Relaxed structures: Pt7Ni2

The outermost plane of Pt on both faces of a (11-20) film of Pt7Ni2 was replaced by Pd, Ir or Au. The film has 27 atoms in its cell. They relaxed, at the in-plane lattice that an earlier step gave it.

A (11-20) film of Pt7Ni2, about 7 Å thick ({211} on the underlying cubic axes), spin-polarized, relaxed in PBEsol:
27
Lattice="6.6253 0 0 0 8.1698 0 0 0 19.3034" pbc="T T F"
Pt 1.964 0 6.718
Pt 2.007 2.701 6.662
Pt 2.007 5.469 6.662
Pt 6.53 4.085 7.397
Ni 6.551 1.408 7.457
Ni 6.551 6.762 7.457
Pt 4.436 0 7.886
Pt 4.374 2.7 7.874
Pt 4.374 5.47 7.874
Pt 2.154 1.39 8.986
Pt 2.128 4.085 9.014
Pt 2.154 6.78 8.986
Pt 0 0 9.652
Ni 0 2.712 9.652
Ni 0 5.457 9.652
Pt 4.471 1.39 10.317
Pt 4.497 4.085 10.289
Pt 4.471 6.78 10.317
Pt 2.189 0 11.417
Pt 2.251 2.7 11.429
Pt 2.251 5.47 11.429
Ni 0.074 1.408 11.846
Ni 0.074 6.762 11.846
Pt 0.095 4.085 11.906
Pt 4.662 0 12.585
Pt 4.618 2.701 12.641
Pt 4.618 5.469 12.641

A (11-20) film of Pt7Ni2, about 7 Å thick ({211} on the underlying cubic axes), spin-polarized, relaxed in r2SCAN (doubtful):
27
Lattice="6.6253 0 0 0 8.1698 0 0 0 19.3034" pbc="T T F"
Pt 2.046 0 6.612
Pt 2.095 2.709 6.579
Pt 2.095 5.461 6.579
Ni 0.008 1.385 7.346
Pt 6.601 4.085 7.3
Ni 0.008 6.785 7.346
Pt 4.516 0 7.919
Pt 4.457 2.701 7.895
Pt 4.457 5.469 7.895
Pt 2.164 1.39 8.924
Pt 2.164 6.779 8.924
Pt 2.138 4.085 8.979
Pt 0 0 9.652
Ni 0 2.738 9.652
Ni 0 5.432 9.652
Pt 4.487 4.085 10.324
Pt 4.461 1.39 10.379
Pt 4.461 6.779 10.379
Pt 2.109 0 11.384
Pt 2.168 2.701 11.409
Pt 2.168 5.469 11.409
Ni 6.618 1.385 11.957
Pt 0.025 4.085 12.003
Ni 6.618 6.785 11.957
Pt 4.579 0 12.691
Pt 4.53 2.709 12.724
Pt 4.53 5.461 12.724

A (11-20) film of Pt7Ni2, about 7 Å thick ({211} on the underlying cubic axes), with Pd for the outermost Pt, spin-polarized, relaxed in PBEsol:
27
Lattice="6.6253 0 0 0 8.1698 0 0 0 18.9837" pbc="T T F"
Pd 2.032 2.713 6.443
Pd 2.032 5.457 6.443
Pd 1.959 0 6.497
Ni 6.55 1.424 7.343
Pt 6.546 4.085 7.265
Ni 6.55 6.746 7.343
Pt 4.437 0 7.784
Pt 4.39 2.699 7.781
Pt 4.39 5.471 7.781
Pt 2.169 1.386 8.763
Pt 2.152 4.085 8.798
Pt 2.169 6.784 8.763
Pt 0 0 9.492
Ni 0 2.716 9.492
Ni 0 5.454 9.492
Pt 4.457 1.386 10.22
Pt 4.474 4.085 10.186
Pt 4.457 6.784 10.22
Pt 2.188 0 11.199
Pt 2.235 2.699 11.203
Pt 2.235 5.471 11.203
Ni 0.075 1.424 11.64
Ni 0.075 6.746 11.64
Pt 0.08 4.085 11.719
Pd 4.667 0 12.487
Pd 4.593 2.713 12.541
Pd 4.593 5.457 12.541

A (11-20) film of Pt7Ni2, about 7 Å thick ({211} on the underlying cubic axes), with Pd for the outermost Pt, spin-polarized, relaxed in r2SCAN (doubtful):
27
Lattice="6.6253 0 0 0 8.1698 0 0 0 18.9837" pbc="T T F"
Pd 2.011 0 6.397
Pd 2.115 2.718 6.359
Pd 2.115 5.451 6.359
Ni 6.622 1.404 7.221
Pt 6.61 4.085 7.163
Ni 6.622 6.766 7.221
Pt 4.503 0 7.796
Pt 4.471 2.691 7.795
Pt 4.471 5.478 7.795
Pt 2.174 1.387 8.709
Pt 2.174 6.783 8.709
Pt 2.158 4.085 8.774
Pt 0 0 9.492
Ni 0 2.731 9.492
Ni 0 5.439 9.492
Pt 4.467 4.085 10.21
Pt 4.452 1.387 10.275
Pt 4.452 6.783 10.275
Pt 2.123 0 11.188
Pt 2.155 2.691 11.189
Pt 2.155 5.478 11.189
Ni 0.004 1.404 11.763
Pt 0.015 4.085 11.821
Ni 0.004 6.766 11.763
Pd 4.615 0 12.586
Pd 4.51 2.718 12.624
Pd 4.51 5.451 12.624

A (11-20) film of Pt7Ni2, about 7 Å thick ({211} on the underlying cubic axes), with Ir for the outermost Pt, spin-polarized, relaxed in PBEsol:
27
Lattice="6.6253 0 0 0 8.1698 0 0 0 18.9837" pbc="T T F"
Ir 2.014 2.513 6.598
Ir 2.014 5.656 6.598
Ir 1.933 0 6.705
Pt 6.618 4.085 7.156
Ni 6.541 1.409 7.312
Ni 6.541 6.761 7.312
Pt 4.378 2.724 7.638
Pt 4.378 5.446 7.638
Pt 4.408 0 7.703
Pt 2.172 4.085 8.793
Pt 2.119 1.415 8.913
Pt 2.119 6.755 8.913
Pt 0 0 9.492
Ni 0 2.791 9.492
Ni 0 5.379 9.492
Pt 4.506 1.415 10.07
Pt 4.506 6.755 10.07
Pt 4.453 4.085 10.191
Pt 2.218 0 11.281
Pt 2.247 2.724 11.346
Pt 2.247 5.446 11.346
Ni 0.084 1.409 11.672
Ni 0.084 6.761 11.672
Pt 0.007 4.085 11.827
Ir 4.692 0 12.278
Ir 4.612 2.513 12.386
Ir 4.612 5.656 12.386

A (11-20) film of Pt7Ni2, about 7 Å thick ({211} on the underlying cubic axes), with Ir for the outermost Pt, spin-polarized, relaxed in r2SCAN (doubtful):
27
Lattice="6.6253 0 0 0 8.1698 0 0 0 18.9837" pbc="T T F"
Ir 2.084 2.501 6.527
Ir 2.084 5.669 6.527
Ir 2.013 0 6.621
Pt 0.057 4.085 7.081
Ni 6.596 1.379 7.227
Ni 6.596 6.791 7.227
Pt 4.439 2.729 7.628
Pt 4.439 5.44 7.628
Pt 4.466 0 7.686
Pt 2.178 4.085 8.771
Pt 2.127 1.413 8.873
Pt 2.127 6.757 8.873
Pt 0 0 9.492
Ni 0 2.794 9.492
Ni 0 5.376 9.492
Pt 4.499 1.413 10.11
Pt 4.499 6.757 10.11
Pt 4.447 4.085 10.213
Pt 2.159 0 11.298
Pt 2.186 2.729 11.356
Pt 2.186 5.44 11.356
Ni 0.029 1.379 11.756
Ni 0.029 6.791 11.756
Pt 6.568 4.085 11.902
Ir 4.612 0 12.362
Ir 4.542 2.501 12.456
Ir 4.542 5.669 12.456

A (11-20) film of Pt7Ni2, about 7 Å thick ({211} on the underlying cubic axes), with Au for the outermost Pt, spin-polarized, relaxed in PBEsol:
27
Lattice="6.6253 0 0 0 8.1698 0 0 0 18.9837" pbc="T T F"
Au 2.077 2.713 6.308
Au 2.077 5.457 6.308
Au 1.974 0 6.36
Ni 6.548 1.423 7.335
Pt 6.545 4.085 7.251
Ni 6.548 6.746 7.335
Pt 4.471 0 7.8
Pt 4.424 2.695 7.812
Pt 4.424 5.474 7.812
Pt 2.185 1.379 8.731
Pt 2.185 6.791 8.731
Pt 2.167 4.085 8.765
Pt 0 0 9.492
Ni 0 2.719 9.492
Ni 0 5.451 9.492
Pt 4.459 4.085 10.218
Pt 4.44 1.379 10.253
Pt 4.44 6.791 10.253
Pt 2.155 0 11.184
Pt 2.201 2.695 11.171
Pt 2.201 5.474 11.171
Ni 0.077 1.423 11.648
Ni 0.077 6.746 11.648
Pt 0.08 4.085 11.733
Au 4.652 0 12.624
Au 4.548 2.713 12.676
Au 4.548 5.457 12.676

A (11-20) film of Pt7Ni2, about 7 Å thick ({211} on the underlying cubic axes), with Au for the outermost Pt, spin-polarized, relaxed in r2SCAN (doubtful):
27
Lattice="6.6253 0 0 0 8.1698 0 0 0 18.9837" pbc="T T F"
Au 2.068 0 6.238
Au 2.187 2.717 6.207
Au 2.187 5.453 6.207
Pt 6.621 4.085 7.145
Ni 6.609 1.419 7.198
Ni 6.609 6.751 7.198
Pt 4.566 0 7.803
Pt 4.54 2.682 7.879
Pt 4.54 5.488 7.879
Pt 2.217 1.37 8.65
Pt 2.217 6.8 8.65
Pt 2.212 4.085 8.69
Pt 0 0 9.492
Ni 0 2.706 9.492
Ni 0 5.463 9.492
Pt 4.408 1.37 10.334
Pt 4.414 4.085 10.293
Pt 4.408 6.8 10.334
Pt 2.085 2.682 11.104
Pt 2.085 5.488 11.104
Pt 2.06 0 11.181
Ni 0.017 1.419 11.785
Pt 0.004 4.085 11.838
Ni 0.017 6.751 11.785
Au 4.558 0 12.746
Au 4.438 2.717 12.776
Au 4.438 5.453 12.776
